In3GaSe4Te4 (P1)

This crystal was built from GaSeS (P1) by replacing S by Te, then replacing 75% of the Ga by In in an ordered pattern.

HSE06: hybrid DFT (our DFT code), gave the structure
r2SCAN: meta-GGA DFT (our DFT code), relaxed for itself
PET-MAD-S 1.6+D3(BJ): machine-learned potential, relaxed for itself

Computing times, on virtual CPUs of a shared Intel Xeon server
Method | k-points | One run
HSE06 (our DFT code) | 4×4×4 | 2.5 min on 6 CPUs
r2SCAN (our DFT code) | 4×4×4 | 2.5 min on 2 CPUs
mBEEF (VASP) | 4×4×4 | not given
HSEsol (our DFT code) | 2×2×2 | 2.4 min on 1 CPU
PET-MAD-S 1.6+D3(BJ) | n/a | under 1 s on 1 CPU
One run is the wall time to compute the 12-atom cell from scratch, at fixed geometry with those k-points, plus any analysis of its bands, orbitals and charges, which differs between methods. Semilocal runs correct the energies, forces and stresses of HSEsol (our DFT code) for a coarse k-mesh, and a single run's time leaves them out.

Spin-orbit coupling is left out of the properties listed below, though the crystal holds Te.

The crystal is triclinic (P1). Its primitive cell in extended XYZ format, in Å:
12
Lattice="-3.2176 6.6348 0.1145 -5.1193 -5.9288 0.4072 -0.2969 -3.7846 7.0475" pbc="T T T"
Te -3.465 -2.333 0.872
Te -2.477 3.967 0.907
Te -2.744 -3.525 5.474
Te -6.936 -3.073 5.726
In -0.285 -0.045 0.182
In -4.457 0.345 0.401
In -2.779 -0.714 5.232
Ga -6.972 -0.421 5.475
Se -5.735 -6.358 4.183
Se -5.011 -0.083 4.059
Se -3.91 2.219 2.136
Se -4.788 -4.061 2.243

Ga has 2 Se at 2.41 to 2.44 and 2 Te at 2.66 to 2.73 Å.

Band gap (eV): HSE06 gives 1.36, r2SCAN gives 0.93
Volume per atom (Å³): HSE06 gives 30.84, r2SCAN gives 30.74, PET-MAD-S 1.6+D3(BJ) gives 29.61
Bulk modulus (GPa): PET-MAD-S 1.6+D3(BJ) gives 31
Harmonic-mean electron mass (m_e): HSE06 gives 0.225, r2SCAN gives 0.217
Harmonic-mean hole mass (m_e): HSE06 gives 0.41, r2SCAN gives 0.41

In HSE06 the gap is nearly direct in this ordered cell. PBEsol in our DFT code disagrees on the band gap, giving 0.52 eV.

At 0 K, PET-MAD-S 1.6+D3(BJ) finds no imaginary vibration at the zone centre.